Relaxed structures: PbBrI

In PbBrI, a fraction x of the I atoms was replaced by Cl. Every composition used one cell of 12 atoms with 4 of these sites, and the atoms and the lattice relaxed.

PbBrI (P21/m), relaxed in optPBE-vdW (VASP):
{"group": "P2_1/m", "cell": {"a": 7.502, "b": 4.555, "c": 7.889, "beta": 112.06}, "sites": [["Br", "2e", 0.252, 0.75, 0.994], ["I", "2e", 0.2296, 0.25, 0.4882], ["Pb", "2e", 0.4933, 0.25, 0.2406]]}

Pb4Br4I3Cl (Cm), relaxed in rVV10 (our DFT code):
{"group": "Cm", "cell": {"a": 14.203, "b": 8.983, "c": 8.354, "beta": 120.12}, "sites": [["Br", "2a", 0.2429, 0.5, 0.9927], ["Br", "2a", 0.2582, 0, 0.9949], ["Br", "4b", 0.4938, 0.2515, 0.0086], ["Cl", "2a", 0.2536, 0, 0.487], ["I", "2a", 0.2441, 0.5, 0.5221], ["I", "4b", 0.0115, 0.2483, 0.4883], ["Pb", "2a", 0.0058, 0, 0.764], ["Pb", "2a", 0.4903, 0, 0.7551], ["Pb", "4b", 0.2473, 0.246, 0.2451]]}

Pb2Br2ICl (Pm), relaxed in r2SCAN+rVV10 (our DFT code):
{"group": "Pm", "cell": {"a": 6.742, "b": 4.462, "c": 7.668, "beta": 110.35}, "sites": [["Br", "1a", 0.7432, 0, 0.9864], ["Br", "1b", 0.2267, 0.5, 0.009], ["Cl", "1a", 0.2648, 0, 0.5053], ["I", "1b", 0.7954, 0.5, 0.5096], ["Pb", "1a", 0.4899, 0, 0.2463], ["Pb", "1b", 0.4799, 0.5, 0.7435]]}

Pb2Br2ICl (Pm), relaxed in rVV10 (our DFT code):
{"group": "Pm", "cell": {"a": 6.723, "b": 4.505, "c": 7.732, "beta": 110.53}, "sites": [["Br", "1a", 0.7527, 0, 0.9933], ["Br", "1b", 0.2172, 0.5, 0.0022], ["Cl", "1a", 0.2605, 0, 0.5083], ["I", "1b", 0.7999, 0.5, 0.5056], ["Pb", "1a", 0.4849, 0, 0.2447], ["Pb", "1b", 0.4849, 0.5, 0.7459]]}

Pb2Br2ICl (Pm), relaxed in optPBE-vdW (VASP):
{"group": "Pm", "cell": {"a": 6.936, "b": 4.51, "c": 7.767, "beta": 109.86}, "sites": [["Br", "1a", 0.7434, 0, 0.9898], ["Br", "1b", 0.2277, 0.5, 0.0056], ["Cl", "1a", 0.2672, 0, 0.5099], ["I", "1b", 0.79, 0.5, 0.5037], ["Pb", "1a", 0.4865, 0, 0.2455], ["Pb", "1b", 0.4852, 0.5, 0.7455]]}

Pb4Br4ICl3 (Cm), relaxed in rVV10 (our DFT code):
{"group": "Cm", "cell": {"a": 12.581, "b": 9.115, "c": 7.747, "beta": 112.58}, "sites": [["Br", "2a", 0.2076, 0, 0.0027], ["Br", "2a", 0.2691, 0.5, 0.0151], ["Br", "4b", 0.0002, 0.2943, 0.9982], ["Cl", "2a", 0.2816, 0, 0.5173], ["Cl", "4b", 0.0032, 0.2126, 0.4933], ["I", "2a", 0.2444, 0.5, 0.4645], ["Pb", "2a", 0.031, 0, 0.227], ["Pb", "2a", 0.4656, 0, 0.291], ["Pb", "4b", 0.2469, 0.2416, 0.7498]]}

PbBrCl (P21/m), relaxed in r2SCAN+rVV10 (our DFT code):
{"group": "P2_1/m", "cell": {"a": 5.553, "b": 4.561, "c": 7.738, "beta": 110.08}, "sites": [["Br", "2e", 0.2022, 0.75, 0.9218], ["Cl", "2e", 0.2289, 0.75, 0.4425], ["Pb", "2e", 0.33, 0.25, 0.7159]]}

PbBrCl (P21/m), relaxed in rVV10 (our DFT code):
{"group": "P2_1/m", "cell": {"a": 5.603, "b": 4.61, "c": 7.786, "beta": 109.91}, "sites": [["Br", "2e", 0.1977, 0.75, 0.924], ["Cl", "2e", 0.2317, 0.75, 0.4427], ["Pb", "2e", 0.3321, 0.25, 0.7165]]}

PbBrCl (P21/m), relaxed in optPBE-vdW (VASP):
{"group": "P2_1/m", "cell": {"a": 5.645, "b": 4.635, "c": 7.862, "beta": 110.08}, "sites": [["Br", "2e", 0.2032, 0.75, 0.9227], ["Cl", "2e", 0.2305, 0.75, 0.4432], ["Pb", "2e", 0.3291, 0.25, 0.7161]]}
